Trigonal Hf2SnNbSe8 from first principles

Hf2SnNbSe8 was modelled from Ti2SnPtS8 (P3m1; itself made from SnS2 by substitution) by replacing Ti by Hf, then replacing S by Se, then replacing Pt by Nb.

Method
r2SCAN+rVV10: meta-GGA DFT (our DFT code), gave the structure
rVV10: plane-wave DFT (our DFT code), relaxed for itself
vdW-DF-cx: plane-wave DFT (VASP), at the r2SCAN+rVV10 geometry

Computing times, on virtual CPUs of a shared AMD EPYC server
Method | k-points | One run
r2SCAN+rVV10 (our DFT code) | 10×10×2 | 97 s on 2 CPUs
r2SCAN+rVV10 (VASP) | 10×10×2 | not given
rVV10 (our DFT code) | 10×10×2 | 2.2 min on 1 CPU
vdW-DF-cx (VASP) | 10×10×2 | not given
MS1 (VASP) | 10×10×2 | not given
r2SCAN (VASP) | 10×10×2 | not given
HSE06 (our DFT code) | 10×10×2 | 2 min on 16 CPUs
PBEsol+DMFT (w2dynamics) | 10×10×2 | not given
One run is the wall time to compute the 12-atom cell from scratch, at fixed geometry with those k-points, plus any analysis of its bands, orbitals and charges, which differs between methods. DMFT's k-points and times are for primitive cells, which can have fewer atoms, and one run covers its bands and all the iterations of its loop.

The density of states is a broadened average over interpolated bands, and can be 20% or more from the value at the Fermi level itself.

Properties
Property | Method and value
Formation energy (eV/atom) | r2SCAN+rVV10 gives −1.099, rVV10 gives −0.881
Volume per atom (Å³) | r2SCAN+rVV10 gives 24.71, rVV10 gives 25.36
Density of states within 0.4 eV of E_F (states/eV per atom) | r2SCAN+rVV10 gives 0.21, rVV10 gives 0.26, vdW-DF-cx gives 0.25

It has no band gap in r2SCAN+rVV10, and the states at the Fermi level are mainly Nb d. It has none in HSE06 either. Dynamical mean-field theory (PBEsol+DMFT in w2dynamics; U = 3 eV and J = 0.48 eV on Nb d; a static U of 3 eV on Se p) describes the paramagnet at 600 K. Such results depend on U and J, and some true Mott insulators stay metals. The paramagnet is a Fermi liquid. It has a mass enhancement of 1.2 and no large unscreened d moment.

Structure
data_Hf2SnNbSe8
_symmetry_space_group_name_H-M 'P3m1'
_symmetry_Int_Tables_number 156
_cell_length_a 3.712
_cell_length_b 3.712
_cell_length_c 24.847
_cell_angle_alpha 90
_cell_angle_beta 90
_cell_angle_gamma 120
loop_
_atom_site_label
_atom_site_fract_x
_atom_site_fract_y
_atom_site_fract_z
Se1 0.3333 0.6667 0.0655
Se2 0.6667 0.3333 0.1871
Se3 0.3333 0.6667 0.312
Se4 0.6667 0.3333 0.4322
Se5 0.3333 0.6667 0.5621
Se6 0.6667 0.3333 0.6877
Se7 0.3333 0.6667 0.8146
Se8 0.6667 0.3333 0.9387
Hf1 0 0 0.0021
Hf2 0 0 0.7512
Sn1 0 0 0.4972
Nb1 0 0 0.2496